Relaxed structures: IrAg2CuAl4

In IrAg2CuAl4, one Ir atom in 4 was replaced by Ni or Au. All runs used one cell of 32 atoms, in which the atoms and the lattice relaxed.

IrAg2CuAl4 (P3m1), relaxed in SG4 (VASP):
{"group": "P3m1", "cell": {"a": 4.221, "c": 8.044}, "sites": [["Ag", "1a", 0, 0, 0.0981], ["Ag", "1c", "2/3", "1/3", 0.5681], ["Al", "1a", 0, 0, 0.4369], ["Al", "1b", "1/3", "2/3", 0.2387], ["Al", "1b", "1/3", "2/3", 0.7324], ["Al", "1c", "2/3", "1/3", 0.9181], ["Cu", "1c", "2/3", "1/3", 0.2489], ["Ir", "1a", 0, 0, 0.7588]]}

IrAg2CuAl4 (P3m1), relaxed in r2SCAN+rVV10 (our DFT code):
{"group": "P3m1", "cell": {"a": 4.217, "c": 8.097}, "sites": [["Ag", "1a", 0, 0, 0.0973], ["Ag", "1c", "2/3", "1/3", 0.566], ["Al", "1a", 0, 0, 0.4359], ["Al", "1b", "1/3", "2/3", 0.2428], ["Al", "1b", "1/3", "2/3", 0.7352], ["Al", "1c", "2/3", "1/3", 0.9165], ["Cu", "1c", "2/3", "1/3", 0.2483], ["Ir", "1a", 0, 0, 0.758]]}

IrAg2CuAl4 (P3m1), relaxed in HSE06 (our DFT code):
{"group": "P3m1", "cell": {"a": 4.232, "c": 8.159}, "sites": [["Ag", "1a", 0, 0, 0.0955], ["Ag", "1c", "2/3", "1/3", 0.5664], ["Al", "1a", 0, 0, 0.439], ["Al", "1b", "1/3", "2/3", 0.2433], ["Al", "1b", "1/3", "2/3", 0.7366], ["Al", "1c", "2/3", "1/3", 0.9135], ["Cu", "1c", "2/3", "1/3", 0.2486], ["Ir", "1a", 0, 0, 0.7571]]}

IrAg2CuAl4 (P3m1), relaxed in HSE03 (our DFT code):
{"group": "P3m1", "cell": {"a": 4.237, "c": 8.16}, "sites": [["Ag", "1a", 0, 0, 0.0956], ["Ag", "1c", "2/3", "1/3", 0.5664], ["Al", "1a", 0, 0, 0.439], ["Al", "1b", "1/3", "2/3", 0.2436], ["Al", "1b", "1/3", "2/3", 0.7366], ["Al", "1c", "2/3", "1/3", 0.9134], ["Cu", "1c", "2/3", "1/3", 0.2483], ["Ir", "1a", 0, 0, 0.7571]]}

Ni substituting for Ir in IrAg2CuAl4 (P3m1), 1 in 4, relaxed in r2SCAN (our DFT code):
{"group": "P3m1", "cell": {"a": 8.445, "c": 8.047}, "sites": [["Ag", "1a", 0, 0, 0.4313], ["Ag", "1c", "2/3", "1/3", 0.925], ["Ag", "3d", 0.1675, 0.3351, 0.899], ["Ag", "3d", 0.5058, 0.0116, 0.4288], ["Al", "1a", 0, 0, 0.0839], ["Al", "1b", "1/3", "2/3", 0.277], ["Al", "1b", "1/3", "2/3", 0.7516], ["Al", "1c", "2/3", "1/3", 0.5738], ["Al", "3d", 0.0099, 0.5049, 0.0836], ["Al", "3d", 0.1665, 0.3331, 0.5621], ["Al", "3d", 0.3346, 0.1673, 0.7617], ["Al", "3d", 0.3395, 0.1697, 0.2592], ["Cu", "1a", 0, 0, 0.751], ["Cu", "3d", 0.5017, 0.0034, 0.7503], ["Ir", "3d", 0.1667, 0.3334, 0.2415], ["Ni", "1c", "2/3", "1/3", 0.2476]]}

Ni substituting for Ir in IrAg2CuAl4 (P3m1), 1 in 4, relaxed in PBEsol (our DFT code):
{"group": "P3m1", "cell": {"a": 8.429, "c": 7.989}, "sites": [["Ag", "1b", "1/3", "2/3", 0.9257], ["Ag", "1c", "2/3", "1/3", 0.4282], ["Ag", "3d", 0.1719, 0.3437, 0.4277], ["Ag", "3d", 0.331, 0.1655, 0.8972], ["Al", "1a", 0, 0, 0.2829], ["Al", "1a", 0, 0, 0.7527], ["Al", "1b", "1/3", "2/3", 0.572], ["Al", "1c", "2/3", "1/3", 0.0804], ["Al", "3d", 0.0018, 0.5009, 0.7691], ["Al", "3d", 0.0067, 0.5033, 0.2616], ["Al", "3d", 0.1608, 0.3217, 0.081], ["Al", "3d", 0.3353, 0.1677, 0.5608], ["Cu", "1c", "2/3", "1/3", 0.7492], ["Cu", "3d", 0.1687, 0.3373, 0.7496], ["Ir", "3d", 0.3332, 0.1666, 0.2398], ["Ni", "1b", "1/3", "2/3", 0.2485]]}

Ni substituting for Ir in IrAg2CuAl4 (P3m1), 1 in 4, relaxed in SG4 (VASP):
{"group": "P3m1", "cell": {"a": 8.434, "c": 7.975}, "sites": [["Ag", "1a", 0, 0, 0.4275], ["Ag", "1c", "2/3", "1/3", 0.9262], ["Ag", "3d", 0.1678, 0.3357, 0.8975], ["Ag", "3d", 0.5053, 0.0106, 0.4274], ["Al", "1a", 0, 0, 0.0802], ["Al", "1b", "1/3", "2/3", 0.2849], ["Al", "1b", "1/3", "2/3", 0.7515], ["Al", "1c", "2/3", "1/3", 0.5726], ["Al", "3d", 0.013, 0.5065, 0.0811], ["Al", "3d", 0.1656, 0.3312, 0.5612], ["Al", "3d", 0.3351, 0.1676, 0.7685], ["Al", "3d", 0.3399, 0.17, 0.2605], ["Cu", "1a", 0, 0, 0.7492], ["Cu", "3d", 0.5019, 0.0038, 0.75], ["Ir", "3d", 0.1668, 0.3336, 0.2402], ["Ni", "1c", "2/3", "1/3", 0.2492]]}

Ni substituting for Ir in IrAg2CuAl4 (P3m1), 1 in 4, relaxed in r2SCAN+rVV10 (our DFT code):
{"group": "P3m1", "cell": {"a": 8.426, "c": 8.022}, "sites": [["Ag", "1a", 0, 0, 0.5691], ["Ag", "1c", "2/3", "1/3", 0.075], ["Ag", "3d", 0.1676, 0.3351, 0.1011], ["Ag", "3d", 0.5057, 0.0114, 0.5713], ["Al", "1a", 0, 0, 0.9171], ["Al", "1b", "1/3", "2/3", 0.2482], ["Al", "1b", "1/3", "2/3", 0.722], ["Al", "1c", "2/3", "1/3", 0.4264], ["Al", "3d", 0.0099, 0.5049, 0.9171], ["Al", "3d", 0.1665, 0.3329, 0.4377], ["Al", "3d", 0.3346, 0.1673, 0.2376], ["Al", "3d", 0.3397, 0.1698, 0.7403], ["Cu", "1a", 0, 0, 0.2493], ["Cu", "3d", 0.5017, 0.0034, 0.2498], ["Ir", "3d", 0.1667, 0.3333, 0.7587], ["Ni", "1c", "2/3", "1/3", 0.7523]]}

Ni substituting for Ir in IrAg2CuAl4 (P3m1), 1 in 4, relaxed in HSE06 (our DFT code):
{"group": "P3m1", "cell": {"a": 8.469, "c": 8.064}, "sites": [["Ag", "1a", 0, 0, 0.0718], ["Ag", "1b", "1/3", "2/3", 0.5705], ["Ag", "3d", 0.3219, 0.161, 0.5715], ["Ag", "3d", 0.5008, 0.0016, 0.1009], ["Al", "1a", 0, 0, 0.4275], ["Al", "1b", "1/3", "2/3", 0.9149], ["Al", "1c", "2/3", "1/3", 0.2508], ["Al", "1c", "2/3", "1/3", 0.7192], ["Al", "3d", 0.0014, 0.5007, 0.4405], ["Al", "3d", 0.1637, 0.3274, 0.7431], ["Al", "3d", 0.1658, 0.3316, 0.2372], ["Al", "3d", 0.3482, 0.1741, 0.9151], ["Cu", "1b", "1/3", "2/3", 0.2497], ["Cu", "3d", 0.3295, 0.1647, 0.249], ["Ir", "3d", 0.5003, 0.0006, 0.758], ["Ni", "1a", 0, 0, 0.7493]]}

Au substituting for Ir in IrAg2CuAl4 (P3m1), 1 in 4, relaxed in r2SCAN (our DFT code):
{"group": "P3m1", "cell": {"a": 8.514, "c": 8.086}, "sites": [["Ag", "1a", 0, 0, 0.9133], ["Ag", "1b", "1/3", "2/3", 0.4307], ["Ag", "3d", 0.0001, 0.5, 0.897], ["Ag", "3d", 0.3293, 0.1647, 0.4341], ["Al", "1a", 0, 0, 0.5836], ["Al", "1b", "1/3", "2/3", 0.0789], ["Al", "1c", "2/3", "1/3", 0.2868], ["Al", "1c", "2/3", "1/3", 0.7487], ["Al", "3d", 0.0023, 0.5012, 0.5622], ["Al", "3d", 0.1668, 0.3335, 0.7595], ["Al", "3d", 0.1712, 0.3424, 0.259], ["Al", "3d", 0.3586, 0.1793, 0.0812], ["Au", "1a", 0, 0, 0.2464], ["Cu", "1b", "1/3", "2/3", 0.7494], ["Cu", "3d", 0.3301, 0.1651, 0.7536], ["Ir", "3d", 0.5014, 0.0027, 0.2409]]}

Au substituting for Ir in IrAg2CuAl4 (P3m1), 1 in 4, relaxed in PBEsol (our DFT code):
{"group": "P3m1", "cell": {"a": 8.499, "c": 8.02}, "sites": [["Ag", "1a", 0, 0, 0.4284], ["Ag", "1c", "2/3", "1/3", 0.9122], ["Ag", "3d", 0.1668, 0.3336, 0.8955], ["Ag", "3d", 0.502, 0.0039, 0.4321], ["Al", "1a", 0, 0, 0.0762], ["Al", "1b", "1/3", "2/3", 0.2916], ["Al", "1b", "1/3", "2/3", 0.7515], ["Al", "1c", "2/3", "1/3", 0.5812], ["Al", "3d", 0.0262, 0.5131, 0.0783], ["Al", "3d", 0.1651, 0.3302, 0.5611], ["Al", "3d", 0.3248, 0.1624, 0.2629], ["Al", "3d", 0.3336, 0.1668, 0.7666], ["Au", "1c", "2/3", "1/3", 0.2456], ["Cu", "1a", 0, 0, 0.7482], ["Cu", "3d", 0.5017, 0.0034, 0.7524], ["Ir", "3d", 0.1681, 0.3363, 0.2395]]}

Au substituting for Ir in IrAg2CuAl4 (P3m1), 1 in 4, relaxed in SG4 (VASP):
{"group": "P3m1", "cell": {"a": 8.503, "c": 8.003}, "sites": [["Ag", "1a", 0, 0, 0.4276], ["Ag", "1c", "2/3", "1/3", 0.9129], ["Ag", "3d", 0.1668, 0.3337, 0.8959], ["Ag", "3d", 0.5022, 0.0044, 0.4315], ["Al", "1a", 0, 0, 0.0762], ["Al", "1b", "1/3", "2/3", 0.2932], ["Al", "1b", "1/3", "2/3", 0.7502], ["Al", "1c", "2/3", "1/3", 0.5816], ["Al", "3d", 0.0267, 0.5133, 0.0788], ["Al", "3d", 0.1651, 0.3301, 0.5615], ["Al", "3d", 0.3252, 0.1626, 0.2616], ["Al", "3d", 0.3336, 0.1668, 0.7659], ["Au", "1c", "2/3", "1/3", 0.2463], ["Cu", "1a", 0, 0, 0.7483], ["Cu", "3d", 0.5016, 0.0033, 0.7526], ["Ir", "3d", 0.1681, 0.3363, 0.24]]}

Au substituting for Ir in IrAg2CuAl4 (P3m1), 1 in 4, relaxed in r2SCAN+rVV10 (our DFT code):
{"group": "P3m1", "cell": {"a": 8.495, "c": 8.061}, "sites": [["Ag", "1a", 0, 0, 0.4305], ["Ag", "1c", "2/3", "1/3", 0.9131], ["Ag", "3d", 0.1667, 0.3333, 0.897], ["Ag", "3d", 0.502, 0.0041, 0.4337], ["Al", "1a", 0, 0, 0.0782], ["Al", "1b", "1/3", "2/3", 0.2874], ["Al", "1b", "1/3", "2/3", 0.7491], ["Al", "1c", "2/3", "1/3", 0.5833], ["Al", "3d", 0.0248, 0.5124, 0.0805], ["Al", "3d", 0.1655, 0.331, 0.5624], ["Al", "3d", 0.3245, 0.1622, 0.2597], ["Al", "3d", 0.3332, 0.1666, 0.7602], ["Au", "1c", "2/3", "1/3", 0.2462], ["Cu", "1a", 0, 0, 0.7492], ["Cu", "3d", 0.5016, 0.0032, 0.7533], ["Ir", "3d", 0.168, 0.336, 0.2408]]}

Au substituting for Ir in IrAg2CuAl4 (P3m1), 1 in 4, relaxed in HSE06 (our DFT code):
{"group": "P3m1", "cell": {"a": 8.546, "c": 8.091}, "sites": [["Ag", "1a", 0, 0, 0.5708], ["Ag", "1c", "2/3", "1/3", 0.0848], ["Ag", "3d", 0.1666, 0.3331, 0.1026], ["Ag", "3d", 0.5025, 0.005, 0.5669], ["Al", "1a", 0, 0, 0.9205], ["Al", "1b", "1/3", "2/3", 0.2534], ["Al", "1b", "1/3", "2/3", 0.7096], ["Al", "1c", "2/3", "1/3", 0.4166], ["Al", "3d", 0.0291, 0.5145, 0.917], ["Al", "3d", 0.1653, 0.3307, 0.44], ["Al", "3d", 0.3233, 0.1617, 0.7431], ["Al", "3d", 0.3333, 0.1667, 0.2401], ["Au", "1c", "2/3", "1/3", 0.7521], ["Cu", "1a", 0, 0, 0.2509], ["Cu", "3d", 0.5017, 0.0033, 0.2458], ["Ir", "3d", 0.1683, 0.3365, 0.7581]]}

Au substituting for Ir in IrAg2CuAl4 (P3m1), 1 in 4, relaxed in HSE03 (our DFT code):
{"group": "P3m1", "cell": {"a": 8.553, "c": 8.097}, "sites": [["Ag", "1a", 0, 0, 0.9153], ["Ag", "1b", "1/3", "2/3", 0.4294], ["Ag", "3d", 0.0002, 0.5001, 0.8974], ["Ag", "3d", 0.3282, 0.1641, 0.4334], ["Al", "1a", 0, 0, 0.5835], ["Al", "1b", "1/3", "2/3", 0.0795], ["Al", "1c", "2/3", "1/3", 0.2912], ["Al", "1c", "2/3", "1/3", 0.746], ["Al", "3d", 0.0025, 0.5013, 0.5599], ["Al", "3d", 0.1667, 0.3334, 0.7595], ["Al", "3d", 0.1716, 0.3432, 0.2566], ["Al", "3d", 0.3628, 0.1814, 0.083], ["Au", "1a", 0, 0, 0.2479], ["Cu", "1b", "1/3", "2/3", 0.7493], ["Cu", "3d", 0.33, 0.165, 0.7545], ["Ir", "3d", 0.5016, 0.0033, 0.2419]]}
